Relaxed structures from a DFT study of Si (Fd-3m) with As on 0.781% of the Si sites (3.9×10²⁰ cm⁻³); periodic array of neutral dopants, at the undoped r2SCAN lattice

They can include metastable forms, forms that only their symmetry keeps from distorting, and reference structures, such as a clean host or a free molecule. Many lattices were held, and may come from another functional.

A doped cell (1 As and 127 Si atoms), relaxed in r2SCAN on the undoped crystal's lattice:
128
Lattice="0 10.8887 10.8887 10.8887 0 10.8887 10.8887 10.8887 0" pbc="T T T"
Si 0.671 0.665 0.69
Si 3.418 3.412 0.69
Si 6.127 6.128 0.683
Si 8.844 8.845 0.683
Si 3.403 0.681 3.408
Si 0.682 3.401 3.405
Si 6.127 3.405 3.406
Si 3.405 6.125 3.403
Si 8.847 6.125 3.403
Si 6.127 8.845 3.4
Si 11.567 8.845 3.406
Si 8.847 11.567 3.403
Si 4.762 4.762 4.765
Si 7.486 7.486 4.764
Si 10.21 10.21 4.765
Si 12.93 12.931 4.767
Si 6.123 0.682 6.127
Si 3.404 3.401 6.127
Si 8.844 3.405 6.123
Si 0.682 6.122 6.126
Si 6.127 6.122 6.123
Si 11.567 6.128 6.123
Si 3.418 8.838 6.116
Si 8.85 8.845 6.123
Si 14.29 8.849 6.127
Si 6.134 11.554 6.116
Si 11.571 11.568 6.127
Si 8.849 14.29 6.126
Si 7.485 4.762 7.488
Si 4.764 7.477 7.485
Si 10.21 7.487 7.488
Si 7.495 10.207 7.485
Si 12.932 10.209 7.487
Si 10.211 12.931 7.486
Si 15.651 12.929 7.487
Si 12.93 15.649 7.486
Si 8.842 0.681 8.847
Si 6.123 3.401 8.846
Si 11.56 3.412 8.832
Si 3.403 6.12 8.847
Si 8.847 6.125 8.844
Si 14.291 6.13 8.847
Si 6.134 8.838 8.832
Si 11.571 8.849 8.846
Si 17.012 8.849 8.848
As 3.403 11.569 8.847
Si 8.852 11.569 8.847
Si 14.291 11.569 8.847
Si 11.571 14.29 8.848
Si 8.847 17.014 8.85
Si 0.671 8.838 8.862
Si 6.134 14.301 8.862
Si 10.207 4.765 10.213
Si 7.487 7.484 10.213
Si 12.93 7.489 10.208
Si 4.805 10.167 10.25
Si 10.211 10.208 10.208
Si 15.651 10.209 10.207
Si 7.495 12.931 10.209
Si 12.932 12.929 10.207
Si 18.371 12.931 10.208
Si 15.653 15.649 10.208
Si 10.21 15.651 10.206
Si 12.93 18.365 10.209
Si 8.845 3.401 11.568
Si 6.123 6.122 11.568
Si 11.571 6.127 11.568
Si 3.388 8.838 11.578
Si 8.849 8.848 11.568
Si 14.293 8.849 11.568
Si 6.134 11.584 11.578
Si 11.571 11.57 11.568
Si 17.012 11.568 11.568
Si 8.85 14.294 11.572
Si 14.29 14.29 11.568
Si 11.567 17.011 11.572
Si 12.926 4.765 12.932
Si 10.208 7.486 12.93
Si 15.651 7.487 12.929
Si 7.487 10.204 12.932
Si 12.93 10.208 12.927
Si 18.373 10.21 12.929
Si 4.764 12.931 12.94
Si 10.21 12.929 12.929
Si 15.653 12.931 12.927
Si 21.095 12.935 12.932
Si 7.486 15.653 12.93
Si 12.932 15.651 12.929
Si 18.375 15.653 12.93
Si 10.208 18.375 12.93
Si 15.657 18.373 12.932
Si 12.93 21.096 12.94
Si 8.847 6.125 14.291
Si 6.123 8.848 14.294
Si 11.571 8.848 14.289
Si 8.847 11.572 14.291
Si 14.291 11.569 14.286
Si 11.567 14.294 14.289
Si 17.012 14.29 14.289
Si 14.289 17.014 14.291
Si 15.653 10.207 15.643
Si 12.93 12.931 15.643
Si 12.926 7.484 15.651
Si 10.207 10.204 15.651
Si 7.485 12.929 15.654
Si 18.376 12.935 15.651
Si 10.208 15.653 15.652
Si 15.657 15.654 15.651
Si 21.097 15.653 15.652
Si 12.932 18.376 15.654
Si 18.375 18.374 15.652
Si 15.653 21.097 15.656
Si 8.845 8.848 17.015
Si 11.56 11.584 17.004
Si 14.276 14.301 17.004
Si 17.012 17.016 17.015
Si 12.889 10.167 18.333
Si 15.694 12.972 18.333
Si 10.199 12.931 18.374
Si 12.93 15.662 18.374
Si 18.376 15.654 18.37
Si 15.653 18.378 18.374
Si 21.095 18.373 18.37
Si 18.371 21.097 18.374
Si 12.889 12.972 21.138
Si 15.653 15.662 21.097
Si 18.373 18.376 21.095
Si 21.087 21.096 21.097
